Computed properties of BeSiP2 (Pmn21)

BeSiP2 was derived from BeSiP2 (I-42d) by rearranging the Be and Si atoms into a pattern of space group Pmn21.

The geometry is from r2SCAN (VASP, 450 eV cutoff) under symmetry constraints. Values from the hybrid HSE06 (VASP) and PBEsol (VASP) follow a separate relaxation.

Computing times, on virtual CPUs of a shared Intel Xeon server
Method | k-points | One run
r2SCAN (VASP) | 7×4×5 | not given
r2SCAN (GPAW) | 7×4×5 | 43 s on 2 CPUs
PBEsol (VASP) | 7×4×5 | not given
rSCAN (VASP) | 7×4×5 | not given
PBEsol0 (VASP) | 4×2×3 | not given
HSE06 (VASP) | 4×2×3 | not given
One run is the wall time to compute the 8-atom cell from scratch, at fixed geometry with those k-points, plus any analysis of its bands, orbitals and charges, which differs between methods. Semilocal runs correct the energies, forces and stresses of PBEsol0 (VASP) and HSE06 (VASP) for a coarse k-mesh, and a single run's time leaves them out.

The formation energy's elemental references include orthorhombic P. The HSE06 k-mesh is coarse, which can put its gap about 0.05 eV off.

The crystal is orthorhombic (Pmn21). Its primitive cell in JSON:
{"lattice_angstrom": [[2.5647, 2.5647, 0.0], [-5.1125, 5.1125, 0.0], [0.0, 0.0, 5.1037]], "species": ["Be", "Be", "Si", "Si", "P", "P", "P", "P"], "fractional": [[0.5, 0.2422, 0.4836], [0.0, 0.0078, 0.9836], [0.5, 0.7615, 0.5162], [0.0, 0.4885, 0.0162], [0.5, 0.0109, 0.7576], [0.5, 0.4908, 0.7426], [0.0, 0.7592, 0.2426], [0.0, 0.2391, 0.2576]]}

At 0 K, PBEsol finds no imaginary vibration at the zone centre.

Property | r2SCAN | HSE06 | PBEsol
Band gap (eV) | 0.56 | 0.99 | 0.25
Formation energy (eV/atom) | −0.379 | −0.373 | −0.314
Volume per atom (Å³) | 16.73 | 16.58 | 16.53
Bulk modulus (GPa) | 96 | n/a | 95

In r2SCAN the gap is indirect; the valence edge is mainly P p. The hybrid PBEsol0 in the program VASP disagrees on the band gap, giving 1.59 eV. SOGGA11 typically makes a semiconductor's gap 1.0 eV too narrow. SOGGA11 in the program VASP disagrees on the band gap, giving 0.00 eV.